Relaxed structures: Ni3Fe

In Ni3Fe, every Ni atom was replaced by Co, Pd, Pt or Au. Each began in the structure of Ni3Fe, and the atoms and the lattice relaxed within its symmetry.

Au3Fe (C2/m), spin-polarized, relaxed in PBEsol (VASP):
{"group": "C2/m", "cell": {"a": 9.328, "b": 2.815, "c": 4.913, "beta": 100.81}, "sites": [["Au", "2c", 0, 0, 0.5], ["Au", "4i", 0.2412, 0, 0.2398], ["Fe", "2b", 0, 0.5, 0]]}
